Cubic SnSi5N8 from first principles

SnSi5N8 was built from GeSi5N8 (F-43m; itself made from Si3N4 by substitution) by replacing Ge by Sn.

How was it computed?
The geometry is from PBEsol (VASP, 520 eV cutoff) under symmetry constraints. Single-point runs followed with the hybrid HSEsol (VASP). Values from the machine-learned potential SevenNet-0+D3(BJ) follow a separate relaxation.

Computing times, on virtual CPUs of a shared Intel Xeon server
Method | k-points | One run
PBEsol (VASP) | 5×5×5 | not given
GLLB-SC (GPAW) | 5×5×5 | 78 s on 2 CPUs
HSEsol (VASP) | 3×3×3 | not given
SevenNet-0+D3(BJ) | n/a | under 1 s on 1 CPU
One run is the wall time to compute the 14-atom cell from scratch, at fixed geometry with those k-points, plus any analysis of its bands, orbitals and charges, which differs between methods.

Where are the atoms?
data_SnSi5N8
_symmetry_space_group_name_H-M 'F-43m'
_symmetry_Int_Tables_number 216
_cell_length_a 7.983
_cell_length_b 7.983
_cell_length_c 7.983
_cell_angle_alpha 90
_cell_angle_beta 90
_cell_angle_gamma 90
loop_
_atom_site_label
_atom_site_fract_x
_atom_site_fract_y
_atom_site_fract_z
N1 0.1326 0.3674 0.6325
N2 0.1078 0.1078 0.3922
Si1 0.1238 0.1238 0.6238
Si2 0 0 0
Sn1 0.25 0.25 0.25

What is known of its stability?
At 0 K, PBEsol finds no imaginary vibration at the zone centre.

What does the calculation predict?
Property | PBEsol | HSEsol | SevenNet-0+D3(BJ)
Band gap (eV) | 3.31 | 4.60 | n/a
Formation energy (eV/atom) | −0.907 | n/a | −0.847
Volume per atom (Å³) | 9.08 | n/a | 9.25
Mean static permittivity | 13.6 | n/a | n/a
Bulk modulus (GPa) | 275 | n/a | 307

In PBEsol the gap is indirect; the valence edge is mainly N p. GLLB-SC in the program GPAW disagrees on the band gap, giving 5.79 eV.